Relaxed structures: LiTiO2

In LiTiO2, every Li atom was replaced by Na or Cu. Each began in the structure of LiTiO2, and the atoms and the lattice relaxed within its symmetry.

LiTiO2 (R3m), unstable to distortion according to a learned potential, relaxed in r2SCAN:
{"group": "R3m", "cell": {"a": 2.88, "c": 15.512}, "sites": [["Li", "3a", 0, 0, 0.8278], ["O", "3a", 0, 0, 0.412], ["O", "3a", 0, 0, 0.5922], ["Ti", "3a", 0, 0, 0.0014]]}

LiTiO2 (R3m), unstable to distortion according to a learned potential, relaxed in PBEsol:
{"group": "R3m", "cell": {"a": 2.86, "c": 15.479}, "sites": [["Li", "3a", 0, 0, 0.1721], ["O", "3a", 0, 0, 0.4083], ["O", "3a", 0, 0, 0.5877], ["Ti", "3a", 0, 0, 0.9986]]}

NaTiO2 (R3m), relaxed in r2SCAN:
{"group": "R3m", "cell": {"a": 2.953, "c": 16.801}, "sites": [["Na", "3a", 0, 0, 0.1693], ["O", "3a", 0, 0, 0.4015], ["O", "3a", 0, 0, 0.5968], ["Ti", "3a", 0, 0, 0.9991]]}

NaTiO2 (R3m), relaxed in PBEsol:
{"group": "R3m", "cell": {"a": 2.936, "c": 16.837}, "sites": [["Na", "3a", 0, 0, 0.8307], ["O", "3a", 0, 0, 0.4032], ["O", "3a", 0, 0, 0.5986], ["Ti", "3a", 0, 0, 0.0009]]}

CuTiO2 (R3m), unstable to distortion according to a learned potential, relaxed in PBEsol:
{"group": "R3m", "cell": {"a": 2.878, "c": 16.523}, "sites": [["Cu", "3a", 0, 0, 0.8347], ["O", "3a", 0, 0, 0.4037], ["O", "3a", 0, 0, 0.5954], ["Ti", "3a", 0, 0, 0.9995]]}
